Tetragonal Ba2PbMoO6 from first principles

Ba2PbMoO6 was modelled from Ba2CdMoO6 (I4/m) by replacing Cd by Pb.

HSE06: hybrid DFT (VASP), gave the structure
r2SCAN: meta-GGA DFT (VASP), relaxed for itself
CHGNet 0.3.0+D3(BJ): machine-learned potential, relaxed for itself
mBJ: DFT with a model potential (VASP), at the HSE06 geometry

Computing times, on virtual CPUs of a shared Intel Xeon server
Method | k-points | One run
HSE06 (VASP) | 3×3×3 | 7.1 min on 12 CPUs
r2SCAN (VASP) | 6×6×6 | 4.2 min on 6 CPUs
mBJ (VASP) | 6×6×6 | 23 min on 1 CPU
MGGAC (VASP) | 6×6×6 | 7.7 min on 2 CPUs
HSE12 (VASP) | 3×3×3 | 11 min on 8 CPUs
CHGNet 0.3.0+D3(BJ) | n/a | under 1 s on 1 CPU
One run is the wall time to compute the 10-atom cell from scratch, at fixed geometry with those k-points, plus any analysis of its bands, orbitals and charges, which differs between methods. Semilocal runs correct the energies, forces and stresses of HSE06 (VASP) and HSE12 (VASP) for a coarse k-mesh, and a single run's time leaves them out.

Spin-orbit coupling is left out of the properties listed below, though the crystal holds Pb. The HSE06 k-mesh is coarse, which can put its gap about 0.05 eV off.

Band gap (eV): HSE06 gives 2.37, r2SCAN gives 1.56, mBJ gives 1.98
Formation energy (eV/atom): HSE06 gives −2.255, r2SCAN gives −2.478
Volume per atom (Å³): HSE06 gives 15.91, r2SCAN gives 16.02, CHGNet 0.3.0+D3(BJ) gives 16.29
Harmonic-mean hole mass (m_e): r2SCAN gives 0.38

At 0 K, CHGNet 0.3.0+D3(BJ) finds it unstable, with imaginary vibration at the zone centre (down to 30i cm⁻¹).

data_Ba2PbMoO6
_symmetry_space_group_name_H-M 'I4/m'
_symmetry_Int_Tables_number 87
_cell_length_a 6.029
_cell_length_b 6.029
_cell_length_c 8.756
_cell_angle_alpha 90
_cell_angle_beta 90
_cell_angle_gamma 90
loop_
_atom_site_label
_atom_site_fract_x
_atom_site_fract_y
_atom_site_fract_z
O1 0 0 0.2807
O2 0.2226 0.3464 0
Mo1 0 0 0.5
Pb1 0 0 0
Ba1 0 0.5 0.25

Ba has 8 O at 2.73 to 3.03 Å; Mo has 6 O at 1.91 to 1.92 Å; Pb has 6 O at 2.46 to 2.48 Å.